Magnetic moments of LiCr8O13 (R-3)

The starting structure is that of NaTi8O13 (R-3), with Ti replaced by Cr, and Na replaced by Li.

VASP relaxed the atoms and the lattice in PBE+U, with PBE PAW potentials (Li_sv, O, Cr_pv), a 520 eV cutoff, Gaussian smearing of 0.05 eV, U = 3.7 eV on Cr d and 4×4×4 k-points along the computed cell's own vectors. r2SCAN was run once at that geometry, with no U, from the same starting spins. Its potential for Cr has the 3p shell in the core. The spins are collinear and spin–orbit coupling is left out, so no moment has an orbital part. An atom's moment is the part within a sphere round it, so the atoms' moments needn't add up to the cell's. In a test, such moments on V to Ni lay typically 0.2 to 0.4 μB from measured ordered moments. In a test, a search of spin orders like the one below ended with antiparallel spins for three in four known antiferromagnets, and with parallel ones for seven in eight ferromagnets.

Computing times, on virtual CPUs of a shared server
Method | k-points | Work | Runs | Total CPU time
PBE+U (VASP) | 4×4×4 | 1 cell of 22 atoms, relaxed | 5 | 1.8 h
r2SCAN (VASP) | 4×4×4 | 1 cell of 22 atoms, fixed geometry | 1 | 22 min
A total includes any relaxation, mostly from another method's geometry, and further runs for band edges, spin states, other properties or references, whose cells and meshes can differ.

A machine-learned potential finds that the relaxed structure, once disturbed, distorts and gains about 24 meV per atom or more. In a metal, r2SCAN tends to overstate moments. The PBE+U formation energy is against the pure elements, each relaxed by the same method but with no U on Cr. It includes the fitted corrections of Wang et al. (2021) that the Materials Project uses: −0.687 eV for each O and −1.999 eV for each Cr. In a test on known compounds, such values lay typically 0.05 eV per atom from measured enthalpies, and over 0.18 in one case of ten. It doesn't show whether the crystal is stable against other compounds.

Property | Method and value
Net spin moment of the 22-atom cell | PBE+U gives 23.00 μB, r2SCAN gives 22.97 μB
Formation energy | PBE+U gives −2.184 eV/atom
Volume | PBE+U gives 11.12 Å³ per atom

In PBE+U the state given has parallel spins, and no gap or one of under 0.1 eV. Its spins started with sizes of 4 μB on Cr. The crystal was first relaxed from a start with parallel spins, and two other patterns of signs were then tried at that geometry. The first state is the one given. The nearest other had antiparallel spins that cancel, and lay 30 meV per atom of Cr above it. An order that wasn't tried may lie lower. The relaxation kept the symmetry of the atoms and their starting spins. Any distortions of under 0.02 Å were then averaged out.

The crystal is trigonal, R-3 (No. 148, hexagonal axes), with a = 7.817 Å, c = 13.867 Å. These and the sites are of the conventional cell, and the computed one has 22 atoms.

Element | Site | Position | Spin moment in PBE+U (μB) | Spin moment in r2SCAN (μB)
Li | 3b | 0, 0, 1/2 | 0.00 | 0.00
O | 3a | 0, 0, 0 | −0.01 | 0.04
O | 18f | 0.1866, 0.4189, 0.0064 | −0.08 | −0.02
O | 18f | 0.1831, 0.2090, 0.1697 | −0.06 | −0.01
Cr | 18f | 0.2444, 0.0238, 0.0845 | 2.91 | 2.83
Cr | 6c | 0, 0, 0.2670 | 2.88 | 2.79